Relaxed structures: HfTi4Al2C3

In HfTi4Al2C3, one Al atom in 8 (next to 6 Al, 3 Hf and 3 Ti) was replaced by Si or Sn. All runs used one cell of 40 atoms, in which the atoms and the lattice relaxed.

Si substituting for Al (next to 6 Al, 3 Hf and 3 Ti) in HfTi4Al2C3 (R3m), 1 in 8, relaxed in r2SCAN:
{"group": "R3m", "cell": {"a": 6.216, "c": 48.635}, "sites": [["Al", "3a", 0, 0, 0.9047], ["Al", "9b", 0.1669, 0.3337, 0.2381], ["Al", "9b", 0.1709, 0.3418, 0.427], ["C", "3a", 0, 0, 0.36], ["C", "3a", 0, 0, 0.5018], ["C", "3a", 0, 0, 0.6401], ["C", "9b", 0.1667, 0.3335, 0.9735], ["C", "9b", 0.1672, 0.3344, 0.6931], ["C", "9b", 0.1672, 0.3345, 0.8355], ["Hf", "3a", 0, 0, 0.809], ["Hf", "9b", 0.0009, 0.5005, 0.8079], ["Si", "3a", 0, 0, 0.0936], ["Ti", "3a", 0, 0, 0.1915], ["Ti", "3a", 0, 0, 0.285], ["Ti", "3a", 0, 0, 0.7143], ["Ti", "3a", 0, 0, 0], ["Ti", "9b", 0, 0.5, 0.285], ["Ti", "9b", 0.0011, 0.5006, 0], ["Ti", "9b", 0.0015, 0.5007, 0.1915], ["Ti", "9b", 0.0017, 0.5009, 0.7152]]}

Si substituting for Al (next to 6 Al, 3 Hf and 3 Ti) in HfTi4Al2C3 (R3m), 1 in 8, relaxed in PBEsol:
{"group": "R3m", "cell": {"a": 6.178, "c": 48.335}, "sites": [["Al", "3a", 0, 0, 0.9048], ["Al", "9b", 0.1668, 0.3336, 0.2382], ["Al", "9b", 0.1704, 0.3409, 0.4268], ["C", "3a", 0, 0, 0.3598], ["C", "3a", 0, 0, 0.5019], ["C", "3a", 0, 0, 0.6403], ["C", "9b", 0.1667, 0.3335, 0.9736], ["C", "9b", 0.1672, 0.3343, 0.6929], ["C", "9b", 0.1672, 0.3345, 0.8356], ["Hf", "3a", 0, 0, 0.809], ["Hf", "9b", 0.0011, 0.5005, 0.808], ["Si", "3a", 0, 0, 0.0934], ["Ti", "3a", 0, 0, 0.1916], ["Ti", "3a", 0, 0, 0.2851], ["Ti", "3a", 0, 0, 0.7142], ["Ti", "3a", 0, 0, 0.9999], ["Ti", "9b", 0.0001, 0.5, 0.2852], ["Ti", "9b", 0.0012, 0.5006, 0.9999], ["Ti", "9b", 0.0014, 0.5007, 0.1915], ["Ti", "9b", 0.0021, 0.501, 0.715]]}

Sn substituting for Al (next to 6 Al, 3 Hf and 3 Ti) in HfTi4Al2C3 (R3m), 1 in 8, relaxed in r2SCAN:
{"group": "R3m", "cell": {"a": 6.233, "c": 49.049}, "sites": [["Al", "3a", 0, 0, 0.905], ["Al", "9b", 0.0004, 0.5002, 0.905], ["Al", "9b", 0.1668, 0.3335, 0.4271], ["C", "3a", 0, 0, 0.3587], ["C", "3a", 0, 0, 0.5032], ["C", "3a", 0, 0, 0.6397], ["C", "9b", 0.0001, 0.5, 0.6397], ["C", "9b", 0.1667, 0.3334, 0.8362], ["C", "9b", 0.1667, 0.3335, 0.6923], ["Hf", "3a", 0, 0, 0.8094], ["Hf", "9b", 0.1678, 0.3357, 0.143], ["Sn", "3a", 0, 0, 0.0935], ["Ti", "3a", 0, 0, 0.1921], ["Ti", "3a", 0, 0, 0.2848], ["Ti", "3a", 0, 0, 0.7138], ["Ti", "3a", 0, 0, 0.9994], ["Ti", "9b", 0.1667, 0.3335, 0.6182], ["Ti", "9b", 0.1668, 0.3335, 0.3326], ["Ti", "9b", 0.1669, 0.3338, 0.5256], ["Ti", "9b", 0.1681, 0.3362, 0.047]]}

Sn substituting for Al (next to 6 Al, 3 Hf and 3 Ti) in HfTi4Al2C3 (R3m), 1 in 8, relaxed in PBEsol:
{"group": "R3m", "cell": {"a": 6.195, "c": 48.735}, "sites": [["Al", "3a", 0, 0, 0.9052], ["Al", "9b", 0.0003, 0.5002, 0.9051], ["Al", "9b", 0.1671, 0.3343, 0.427], ["C", "3a", 0, 0, 0.3585], ["C", "3a", 0, 0, 0.5032], ["C", "3a", 0, 0, 0.6398], ["C", "9b", 0.0001, 0.5, 0.6398], ["C", "9b", 0.1667, 0.3334, 0.8363], ["C", "9b", 0.1667, 0.3335, 0.6922], ["Hf", "3a", 0, 0, 0.8095], ["Hf", "9b", 0.1677, 0.3355, 0.143], ["Sn", "3a", 0, 0, 0.0933], ["Ti", "3a", 0, 0, 0.1922], ["Ti", "3a", 0, 0, 0.285], ["Ti", "3a", 0, 0, 0.7136], ["Ti", "3a", 0, 0, 0.9993], ["Ti", "9b", 0.1667, 0.3335, 0.3326], ["Ti", "9b", 0.1667, 0.3335, 0.6183], ["Ti", "9b", 0.1669, 0.3338, 0.5256], ["Ti", "9b", 0.1679, 0.3359, 0.0468]]}
